Crystal record: In3Al2P5 (C2/m)

The starting structure is that of InP (Fm-3m), with 2/5 of the In replaced by Al in one ordered arrangement.

How was it computed?
Structure relaxed by r2SCAN in the program VASP. Also run on that structure: the hybrid HSE06 (VASP). Relaxed separately: the machine-learned potential PET-OMat-S.

Computing times, on virtual CPUs of a shared Intel Xeon server
Method | k-points | One run
r2SCAN (VASP) | 8×8×8 | not given
r2SCAN (GPAW) | 8×8×8 | 22 min on 8 CPUs
HSE06 (VASP) | 8×8×8 | not given
PET-OMat-S | n/a | under 1 s on 1 CPU
One run is the wall time to compute the 10-atom cell from scratch, at fixed geometry with those k-points, plus any analysis of its bands, orbitals and charges, which differs between methods. HSE06 (VASP) takes its exact exchange from every second k-point along each axis.

The formation energy's elemental references include orthorhombic P. HSE06 tends to make a metal's bands too wide and its moments too large, so a GGA is often nearer to measurement. The density of states is a broadened average over interpolated bands, and can be 20% or more from the value at the Fermi level itself.

Where are the atoms?
Monoclinic, C2/m (No. 12), with a = 12.539 Å, b = 3.744 Å, c = 9.279 Å, β = 119.9°
Al 4i (0.1954, 0, 0.799)
P 4i (0.2084, 0, 0.289), 2c (0, 0, 1/2), 4i (0.3830, 0, 0.097)
In 2a (0, 0, 0), 4i (0.5994, 0, 0.392)

What is known of its stability?
At 0 K, PET-OMat-S finds it unstable, with imaginary vibration in a supercell of 40 atoms (down to 55i cm⁻¹).

What does the calculation predict?
Property | r2SCAN | HSE06 | PET-OMat-S
Formation energy (eV/atom) | −0.177 | n/a | −0.105
Volume per atom (Å³) | 18.87 | n/a | 19.15
Bulk modulus (GPa) | n/a | n/a | 81
Density of states at E_F (states/eV per atom) | 0.40 | 0.33 | n/a

It has no band gap in r2SCAN, and the states at the Fermi level are mainly P p. It has none in HSE06 either. The tight-binding model GFN1-xTB has no result, as it failed a test of convergence.